Relaxed structures: Ca2MgAu3Al4

One point defect at a time was put into Ca2MgAu3Al4: Mg-on-Al antisite (site 2 of 3); H interstitial. The perfect cell has 30 atoms. Its lattice was held, and the atoms relaxed.

Ca2MgAu3Al4 (P-4m2), relaxed in r2SCAN:
{"group": "P-4m2", "cell": {"a": 4.298, "c": 11.125}, "sites": [["Al", "1c", 0.5, 0.5, 0.5], ["Al", "1d", 0, 0, 0.5], ["Al", "2g", 0, 0.5, 0.1462], ["Au", "1b", 0.5, 0.5, 0], ["Au", "2g", 0, 0.5, 0.3711], ["Ca", "2g", 0, 0.5, 0.7435], ["Mg", "1a", 0, 0, 0]]}

Ca2MgAu3Al4 (P-4m2), relaxed in PBEsol:
{"group": "P-4m2", "cell": {"a": 4.253, "c": 11.191}, "sites": [["Al", "1c", 0.5, 0.5, 0.5], ["Al", "1d", 0, 0, 0.5], ["Al", "2g", 0, 0.5, 0.1471], ["Au", "1b", 0.5, 0.5, 0], ["Au", "2g", 0, 0.5, 0.3699], ["Ca", "2g", 0, 0.5, 0.7425], ["Mg", "1a", 0, 0, 0]]}

Ca2MgAu3Al4 (P-4m2), relaxed in r2SCAN+D3(BJ):
{"group": "P-4m2", "cell": {"a": 4.262, "c": 11.098}, "sites": [["Al", "1c", 0.5, 0.5, 0.5], ["Al", "1d", 0, 0, 0.5], ["Al", "2g", 0, 0.5, 0.1462], ["Au", "1b", 0.5, 0.5, 0], ["Au", "2g", 0, 0.5, 0.3702], ["Ca", "2g", 0, 0.5, 0.7436], ["Mg", "1a", 0, 0, 0]]}

A neutral Mg-on-Al antisite (site 2 of 3) in Ca2MgAu3Al4 (P-4m2), 30-atom cell, relaxed in r2SCAN:
{"group": "C222", "cell": {"a": 6.079, "b": 18.236, "c": 11.125}, "sites": [["Al", "2c", 0, 0.5, 0.5], ["Al", "4h", 0, 0.1681, 0.5], ["Al", "4h", 0, 0.3299, 0.5], ["Al", "4k", 0.25, 0.25, 0.1428], ["Al", "8l", 0.2487, 0.0822, 0.8536], ["Au", "2b", 0, 0.5, 0], ["Au", "4g", 0, 0.1663, 0], ["Au", "4k", 0.25, 0.25, 0.367], ["Au", "8l", 0.2416, 0.4129, 0.6301], ["Ca", "4k", 0.25, 0.25, 0.7466], ["Ca", "8l", 0.2495, 0.4159, 0.255], ["Mg", "2a", 0, 0, 0], ["Mg", "2d", 0, 0, 0.5], ["Mg", "4g", 0, 0.3352, 0]]}

A neutral Mg-on-Al antisite (site 2 of 3) in Ca2MgAu3Al4 (P-4m2), 30-atom cell, relaxed in PBEsol:
{"group": "C222", "cell": {"a": 6.014, "b": 18.043, "c": 11.191}, "sites": [["Al", "2c", 0, 0.5, 0.5], ["Al", "4h", 0, 0.1677, 0.5], ["Al", "4h", 0, 0.3306, 0.5], ["Al", "4k", 0.25, 0.25, 0.1444], ["Al", "8l", 0.2488, 0.0823, 0.8534], ["Au", "2b", 0, 0.5, 0], ["Au", "4g", 0, 0.1665, 0], ["Au", "4k", 0.25, 0.25, 0.3667], ["Au", "8l", 0.2414, 0.4131, 0.6319], ["Ca", "4k", 0.25, 0.25, 0.7456], ["Ca", "8l", 0.25, 0.0839, 0.2554], ["Mg", "2a", 0, 0, 0], ["Mg", "2d", 0, 0, 0.5], ["Mg", "4g", 0, 0.3346, 0]]}

A neutral Mg-on-Al antisite (site 2 of 3) in Ca2MgAu3Al4 (P-4m2), 30-atom cell, relaxed in r2SCAN+D3(BJ):
{"group": "C222", "cell": {"a": 6.028, "b": 18.083, "c": 11.098}, "sites": [["Al", "2c", 0, 0.5, 0.5], ["Al", "4h", 0, 0.1681, 0.5], ["Al", "4h", 0, 0.3301, 0.5], ["Al", "4k", 0.25, 0.25, 0.1429], ["Al", "8l", 0.2486, 0.0822, 0.8537], ["Au", "2b", 0, 0.5, 0], ["Au", "4g", 0, 0.1664, 0], ["Au", "4k", 0.25, 0.25, 0.3664], ["Au", "8l", 0.2421, 0.4131, 0.6309], ["Ca", "4k", 0.25, 0.25, 0.7468], ["Ca", "8l", 0.2498, 0.416, 0.2549], ["Mg", "2a", 0, 0, 0], ["Mg", "2d", 0, 0, 0.5], ["Mg", "4g", 0, 0.3351, 0]]}

A neutral H interstitial in Ca2MgAu3Al4 (P-4m2), 30-atom cell, relaxed in r2SCAN:
31
Lattice="4.2984 4.2984 0 -8.5967 4.2984 0 0 0 11.1249" pbc="T T T"
Al -6.497 4.392 1.598
Al -2.178 4.379 1.573
Al 2.101 4.372 1.567
H -8.29 4.389 1.729
Ca -4.323 2.234 2.822
Ca -0.015 2.2 2.782
Ca -4.314 6.561 2.788
Au -6.408 4.387 4.117
Au -2.159 4.375 4.069
Au 2.137 4.377 4.064
Al -0.003 0.086 5.485
Al -2.139 2.222 5.505
Al 2.149 2.245 5.518
Al -4.277 4.394 5.533
Al -0.002 4.363 5.5
Al -2.152 6.524 5.515
Au -4.292 2.222 6.927
Au -0.001 2.222 6.953
Au -4.294 6.549 6.955
Ca -6.457 4.384 8.214
Ca -2.144 4.376 8.21
Ca 2.156 4.382 8.215
Al -4.295 2.236 9.422
Al 0.016 2.261 9.458
Al -4.293 6.495 9.454
Mg -0.034 0.08 10.998
Au -2.157 2.218 11.08
Au 2.164 2.251 11.083
Mg -4.345 4.352 11.079
Mg -0.042 4.411 11.062
Au -2.152 6.526 11.073

A neutral H interstitial in Ca2MgAu3Al4 (P-4m2), 30-atom cell, relaxed in PBEsol:
31
Lattice="4.2528 4.2528 0 -8.5055 4.2528 0 0 0 11.1914" pbc="T T T"
Al -6.448 4.339 1.61
Al -2.137 4.333 1.585
Al 2.156 4.331 1.595
H -8.372 4.338 1.748
Ca -4.263 2.209 2.841
Ca 0.002 2.196 2.817
Ca -4.264 6.473 2.818
Au -6.344 4.339 4.11
Au -2.13 4.332 4.079
Au 2.107 4.331 4.087
Al 0.001 0.083 5.514
Al -2.122 2.203 5.54
Al 2.129 2.214 5.549
Al -0.005 4.323 5.544
Al -2.125 6.459 5.545
Al -4.236 4.344 5.559
Au -4.248 2.203 6.993
Au -0.001 2.196 7.002
Au -4.247 6.477 7.005
Ca -6.39 4.334 8.25
Ca -2.123 4.332 8.253
Ca 2.14 4.337 8.251
Al -4.25 2.21 9.482
Al 0.012 2.258 9.497
Al -4.253 6.408 9.497
Mg -0.01 0.082 11.025
Au -2.123 2.199 11.145
Au -2.133 6.462 11.143
Au 2.132 2.216 11.151
Mg -4.295 4.306 11.16
Mg 0.006 4.363 11.151

A neutral H interstitial in Ca2MgAu3Al4 (P-4m2), 30-atom cell, relaxed in r2SCAN+D3(BJ):
31
Lattice="4.2623 4.2623 0 -8.5246 4.2623 0 0 0 11.0983" pbc="T T T"
Al -2.154 4.343 1.567
Al 2.098 4.336 1.565
Al -6.448 4.354 1.591
H -8.251 4.351 1.724
Ca -4.284 2.216 2.811
Ca -0.012 2.187 2.776
Ca -4.276 6.5 2.781
Au -2.141 4.34 4.05
Au 2.117 4.34 4.047
Au -6.354 4.35 4.093
Al -0.001 0.084 5.47
Al -2.123 2.204 5.492
Al 2.132 2.224 5.504
Al -0.003 4.328 5.489
Al -4.242 4.357 5.52
Al -2.133 6.471 5.502
Au -4.256 2.204 6.923
Au -0.001 2.202 6.945
Au -4.258 6.494 6.947
Ca -6.403 4.347 8.196
Ca -2.126 4.341 8.193
Ca 2.139 4.345 8.197
Al -4.259 2.218 9.403
Al 0.014 2.246 9.433
Al -4.259 6.436 9.431
Mg -0.029 0.08 10.965
Mg -0.032 4.372 11.039
Au -2.135 6.472 11.047
Au -2.137 2.201 11.053
Au 2.143 2.23 11.056
Mg -4.307 4.317 11.057
